Relaxed structures: CoO2

In a sheet of CoO2, one Co atom in 12 was replaced by Ni, Ru or Pd. All runs used one cell of 36 atoms, in which the atoms and the in-plane lattice relaxed.

A sheet of CoO2, spin-polarized, relaxed in r2SCAN:
36
Lattice="-8.3283 4.8084 0 0 -9.6167 0 0 0 14.8728" pbc="T T F"
O 0 -8.014 6.505
O -4.164 -5.61 6.505
O -1.388 -5.61 6.505
O -5.552 -3.206 6.505
O -2.776 -3.206 6.505
O 0 -3.206 6.505
O -6.94 -0.801 6.505
O -4.164 -0.801 6.505
O -1.388 -0.801 6.505
O -5.552 1.603 6.505
O -2.776 1.603 6.505
O -6.94 4.007 6.505
Co -1.388 -7.213 7.436
Co -5.552 -4.808 7.436
Co -2.776 -4.808 7.436
Co 0 -4.808 7.436
Co -6.94 -2.404 7.436
Co -4.164 -2.404 7.436
Co -1.388 -2.404 7.436
Co -5.552 0 7.436
Co -2.776 0 7.436
Co 0 0 7.436
Co -6.94 2.404 7.436
Co -4.164 2.404 7.436
O -2.776 -6.411 8.368
O 0 -6.411 8.368
O -6.94 -4.007 8.368
O -4.164 -4.007 8.368
O -1.388 -4.007 8.368
O -5.552 -1.603 8.368
O -2.776 -1.603 8.368
O 0 -1.603 8.368
O -6.94 0.801 8.368
O -4.164 0.801 8.368
O -1.388 0.801 8.368
O -5.552 3.206 8.368

A sheet of CoO2, spin-polarized, relaxed in PBEsol:
36
Lattice="-8.3394 4.8148 0 0 -9.6295 0 0 0 14.8728" pbc="T T F"
O 0 -8.025 6.51
O -4.17 -5.617 6.51
O -1.39 -5.617 6.51
O -5.56 -3.21 6.51
O -2.78 -3.21 6.51
O 0 -3.21 6.51
O -6.95 -0.802 6.51
O -4.17 -0.802 6.51
O -1.39 -0.802 6.51
O -5.56 1.605 6.51
O -2.78 1.605 6.51
O -6.95 4.012 6.51
Co -1.39 -7.222 7.436
Co -5.56 -4.815 7.436
Co -2.78 -4.815 7.436
Co 0 -4.815 7.436
Co -6.95 -2.407 7.436
Co -4.17 -2.407 7.436
Co -1.39 -2.407 7.436
Co -5.56 0 7.436
Co -2.78 0 7.436
Co 0 0 7.436
Co -6.95 2.407 7.436
Co -4.17 2.407 7.436
O -2.78 -6.42 8.363
O 0 -6.42 8.363
O -6.95 -4.012 8.363
O -4.17 -4.012 8.363
O -1.39 -4.012 8.363
O -5.56 -1.605 8.363
O -2.78 -1.605 8.363
O 0 -1.605 8.363
O -6.95 0.802 8.363
O -4.17 0.802 8.363
O -1.39 0.802 8.363
O -5.56 3.21 8.363

A sheet of CoO2, spin-polarized, relaxed in r2SCAN+rVV10:
36
Lattice="-8.3066 4.7958 0 0 -9.5916 0 0 0 14.8728" pbc="T T F"
O 0 -7.993 6.502
O -4.153 -5.595 6.502
O -1.384 -5.595 6.502
O -5.538 -3.197 6.502
O -2.769 -3.197 6.502
O 0 -3.197 6.502
O -6.922 -0.799 6.502
O -4.153 -0.799 6.502
O -1.384 -0.799 6.502
O -5.538 1.599 6.502
O -2.769 1.599 6.502
O -6.922 3.997 6.502
Co -1.384 -7.194 7.436
Co -5.538 -4.796 7.436
Co -2.769 -4.796 7.436
Co 0 -4.796 7.436
Co -6.922 -2.398 7.436
Co -4.153 -2.398 7.436
Co -1.384 -2.398 7.436
Co -5.538 0 7.436
Co -2.769 0 7.436
Co 0 0 7.436
Co -6.922 2.398 7.436
Co -4.153 2.398 7.436
O -2.769 -6.394 8.371
O 0 -6.394 8.371
O -6.922 -3.997 8.371
O -4.153 -3.997 8.371
O -1.384 -3.997 8.371
O -5.538 -1.599 8.371
O -2.769 -1.599 8.371
O 0 -1.599 8.371
O -6.922 0.799 8.371
O -4.153 0.799 8.371
O -1.384 0.799 8.371
O -5.538 3.197 8.371

Ni substituting for Co in a sheet of CoO2, 1 in 12, spin-polarized, relaxed in r2SCAN:
36
Lattice="-8.3306 4.8097 0 0 -9.6193 0 0 0 14.8728" pbc="T T F"
O 0 -8.006 6.506
O -4.163 -5.612 6.5
O -1.389 -5.609 6.5
O -5.552 -3.205 6.509
O -2.779 -3.208 6.5
O 0 -3.208 6.509
O -6.942 -0.799 6.5
O -4.167 -0.802 6.5
O -1.397 -0.806 6.506
O -5.552 1.602 6.5
O -2.779 1.604 6.509
O -6.934 4.003 6.506
Co -1.391 -7.211 7.436
Co -5.549 -4.81 7.436
Co -2.777 -4.81 7.436
Co 0 -4.81 7.436
Co -6.94 -2.401 7.436
Co -4.165 -2.405 7.436
Co -1.391 -2.409 7.436
Co -5.554 0 7.436
Co -2.781 0 7.436
Ni 0 0 7.436
Co -6.94 2.401 7.436
Co -4.165 2.405 7.436
O -2.779 -6.411 8.372
O 0 -6.411 8.364
O -6.934 -4.003 8.367
O -4.163 -4.007 8.372
O -1.389 -4.01 8.372
O -5.552 -1.602 8.372
O -2.779 -1.604 8.364
O 0 -1.613 8.367
O -6.942 0.799 8.372
O -4.167 0.802 8.372
O -1.397 0.806 8.367
O -5.552 3.205 8.364

Ni substituting for Co in a sheet of CoO2, 1 in 12, spin-polarized, relaxed in PBEsol:
36
Lattice="-8.3447 4.8178 0 0 -9.6357 0 0 0 14.8728" pbc="T T F"
O 0 -8.018 6.51
O -4.169 -5.621 6.509
O -1.392 -5.617 6.509
O -5.565 -3.213 6.513
O -2.784 -3.215 6.509
O 0 -3.21 6.513
O -6.953 -0.8 6.509
O -4.176 -0.804 6.509
O -1.401 -0.809 6.51
O -5.561 1.603 6.509
O -2.78 1.605 6.513
O -6.944 4.009 6.51
Co -1.393 -7.224 7.436
Co -5.56 -4.818 7.436
Co -2.782 -4.818 7.436
Co 0 -4.818 7.436
Co -6.952 -2.406 7.436
Co -4.172 -2.409 7.436
Co -1.393 -2.412 7.436
Co -5.563 0 7.436
Co -2.785 0 7.436
Ni 0 0 7.436
Co -6.952 2.406 7.436
Co -4.172 2.409 7.436
O -2.784 -6.421 8.364
O 0 -6.425 8.36
O -6.944 -4.009 8.363
O -4.169 -4.014 8.364
O -1.392 -4.018 8.364
O -5.561 -1.603 8.364
O -2.78 -1.605 8.36
O 0 -1.618 8.363
O -6.953 0.8 8.364
O -4.176 0.804 8.364
O -1.401 0.809 8.363
O -5.565 3.213 8.36

Ni substituting for Co in a sheet of CoO2, 1 in 12, spin-polarized, relaxed in r2SCAN+rVV10:
36
Lattice="-8.3088 4.7971 0 0 -9.5942 0 0 0 14.8728" pbc="T T F"
O 0 -7.985 6.504
O -4.152 -5.598 6.497
O -1.385 -5.594 6.497
O -5.538 -3.197 6.506
O -2.772 -3.2 6.497
O 0 -3.199 6.506
O -6.924 -0.797 6.497
O -4.157 -0.801 6.497
O -1.393 -0.804 6.504
O -5.537 1.598 6.497
O -2.771 1.6 6.506
O -6.916 3.993 6.504
Co -1.388 -7.191 7.436
Co -5.534 -4.797 7.436
Co -2.77 -4.797 7.436
Co 0 -4.797 7.436
Co -6.921 -2.394 7.436
Co -4.154 -2.399 7.436
Co -1.388 -2.403 7.436
Co -5.539 0 7.436
Co -2.775 0 7.436
Ni 0 0 7.436
Co -6.921 2.394 7.436
Co -4.154 2.399 7.436
O -2.772 -6.395 8.376
O 0 -6.395 8.367
O -6.916 -3.993 8.369
O -4.152 -3.997 8.376
O -1.385 -4 8.376
O -5.537 -1.598 8.376
O -2.771 -1.6 8.367
O 0 -1.609 8.369
O -6.924 0.797 8.376
O -4.157 0.801 8.376
O -1.393 0.804 8.369
O -5.538 3.197 8.367

Ru substituting for Co in a sheet of CoO2, 1 in 12, spin-polarized, relaxed in r2SCAN:
36
Lattice="-8.4241 4.8637 0 0 -9.7273 0 0 0 14.8728" pbc="T T F"
O 0 -8.025 6.484
O -4.201 -5.676 6.497
O -1.408 -5.664 6.497
O -2.815 -3.251 6.497
O 0 -3.283 6.515
O -5.581 -3.222 6.515
O -1.474 -0.851 6.484
O -7.016 -0.8 6.497
O -4.223 -0.812 6.497
O -5.609 1.612 6.497
O -2.843 1.642 6.515
O -6.95 4.013 6.484
Co -1.437 -7.238 7.436
Co -5.55 -4.864 7.436
Co -2.808 -4.864 7.436
Co 0 -4.864 7.436
Co -1.437 -2.489 7.436
Co -6.987 -2.375 7.436
Co -4.212 -2.432 7.436
Co -5.616 0 7.436
Co -2.874 0 7.436
Ru 0 0 7.436
Co -6.987 2.375 7.436
Co -4.212 2.432 7.436
O -2.815 -6.476 8.376
O 0 -6.444 8.358
O -4.201 -4.052 8.376
O -1.408 -4.063 8.376
O -6.95 -4.013 8.389
O 0 -1.702 8.389
O -5.609 -1.612 8.376
O -2.843 -1.642 8.358
O -7.016 0.8 8.376
O -4.223 0.812 8.376
O -1.474 0.851 8.389
O -5.581 3.222 8.358

Ru substituting for Co in a sheet of CoO2, 1 in 12, spin-polarized, relaxed in PBEsol (doubtful):
36
Lattice="-8.4072 4.8539 0 0 -9.7078 0 0 0 14.8728" pbc="T T F"
O 0 -8.024 6.491
O -4.19 -5.666 6.511
O -1.406 -5.649 6.511
O -5.597 -3.231 6.525
O -2.812 -3.247 6.511
O 0 -3.245 6.525
O -7.001 -0.795 6.511
O -4.218 -0.812 6.511
O -1.458 -0.842 6.491
O -5.595 1.607 6.511
O -2.81 1.623 6.525
O -6.949 4.012 6.491
Co -1.426 -7.238 7.436
Co -5.555 -4.854 7.436
Co -2.802 -4.854 7.436
Co 0 -4.854 7.436
Co -1.426 -2.47 7.436
Co -6.981 -2.384 7.436
Co -4.204 -2.427 7.436
Co -5.605 0 7.436
Co -2.852 0 7.436
Ru 0 0 7.436
Co -6.981 2.384 7.436
Co -4.204 2.427 7.436
O 0 -6.462 8.347
O -2.81 -1.623 8.347
O -5.597 3.231 8.347
O -2.812 -6.461 8.361
O -1.406 -4.059 8.361
O -6.949 -4.012 8.382
O -4.19 -4.042 8.361
O 0 -1.683 8.382
O -5.595 -1.607 8.361
O -7.001 0.795 8.361
O -4.218 0.812 8.361
O -1.458 0.842 8.382

Ru substituting for Co in a sheet of CoO2, 1 in 12, spin-polarized, relaxed in r2SCAN+rVV10:
36
Lattice="-8.399 4.8492 0 0 -9.6983 0 0 0 14.8728" pbc="T T F"
O 0 -8 6.481
O -4.188 -5.659 6.493
O -1.404 -5.646 6.493
O 0 -3.273 6.511
O -5.565 -3.213 6.511
O -2.807 -3.242 6.493
O -6.995 -0.797 6.493
O -4.211 -0.81 6.493
O -1.471 -0.849 6.481
O -5.592 1.607 6.493
O -2.834 1.636 6.511
O -6.928 4 6.481
Co -1.433 -7.216 7.436
Co -5.533 -4.849 7.436
Co -2.8 -4.849 7.436
Co 0 -4.849 7.436
Co -1.433 -2.482 7.436
Co -6.966 -2.367 7.436
Co -4.199 -2.425 7.436
Co -5.599 0 7.436
Co -2.866 0 7.436
Ru 0 0 7.436
Co -6.966 2.367 7.436
Co -4.199 2.425 7.436
O -2.807 -6.456 8.38
O 0 -6.426 8.362
O -1.404 -4.052 8.38
O -6.928 -4 8.391
O -4.188 -4.039 8.38
O 0 -1.698 8.391
O -5.592 -1.607 8.38
O -2.834 -1.636 8.362
O -6.995 0.797 8.38
O -4.211 0.81 8.38
O -1.471 0.849 8.391
O -5.565 3.213 8.362

Pd substituting for Co in a sheet of CoO2, 1 in 12, spin-polarized, relaxed in PBEsol:
36
Lattice="-8.4093 4.8551 0 0 -9.7102 0 0 0 14.8728" pbc="T T F"
O 0 -7.977 6.493
O -4.184 -5.671 6.509
O -1.407 -5.643 6.509
O -2.819 -3.252 6.509
O -5.599 -3.233 6.519
O 0 -3.245 6.519
O -1.501 -0.867 6.493
O -7.003 -0.788 6.509
O -4.226 -0.816 6.509
O -5.59 1.603 6.509
O -2.81 1.622 6.519
O -6.908 3.988 6.493
Co -1.425 -7.241 7.436
Co -5.559 -4.855 7.436
Co -2.803 -4.855 7.436
Co 0 -4.855 7.436
Co -1.425 -2.469 7.436
Co -6.984 -2.386 7.436
Co -4.205 -2.428 7.436
Co -5.606 0 7.436
Co -2.851 0 7.436
Pd 0 0 7.436
Co -6.984 2.386 7.436
Co -4.205 2.428 7.436
O -2.819 -6.458 8.364
O 0 -6.465 8.354
O -1.407 -4.067 8.364
O -6.908 -3.988 8.38
O -4.184 -4.04 8.364
O 0 -1.733 8.38
O -5.59 -1.603 8.364
O -2.81 -1.622 8.354
O -7.003 0.788 8.364
O -4.226 0.816 8.364
O -1.501 0.867 8.38
O -5.599 3.233 8.354

Pd substituting for Co in a sheet of CoO2, 1 in 12, spin-polarized, relaxed in r2SCAN+rVV10:
36
Lattice="-8.4064 4.8534 0 0 -9.7069 0 0 0 14.8728" pbc="T T F"
O 0 -7.979 6.487
O -4.182 -5.662 6.503
O -1.412 -5.644 6.503
O -2.812 -3.254 6.503
O 0 -3.268 6.504
O -5.576 -3.219 6.504
O -1.496 -0.864 6.487
O -6.995 -0.791 6.503
O -4.224 -0.809 6.503
O -5.594 1.599 6.503
O -2.83 1.634 6.504
O -6.91 3.989 6.487
Co -1.428 -7.233 7.436
Co -5.55 -4.853 7.436
Co -2.802 -4.853 7.436
Co 0 -4.853 7.436
Co -1.428 -2.474 7.436
Co -6.978 -2.38 7.436
Co -4.203 -2.427 7.436
Co -5.604 0 7.436
Co -2.856 0 7.436
Pd 0 0 7.436
Co -6.978 2.38 7.436
Co -4.203 2.427 7.436
O -2.812 -6.453 8.37
O 0 -6.439 8.368
O -1.412 -4.063 8.37
O -6.91 -3.989 8.386
O -4.182 -4.045 8.37
O 0 -1.728 8.386
O -5.594 -1.599 8.37
O -2.83 -1.634 8.368
O -6.995 0.791 8.37
O -4.224 0.809 8.37
O -1.496 0.864 8.386
O -5.576 3.219 8.368
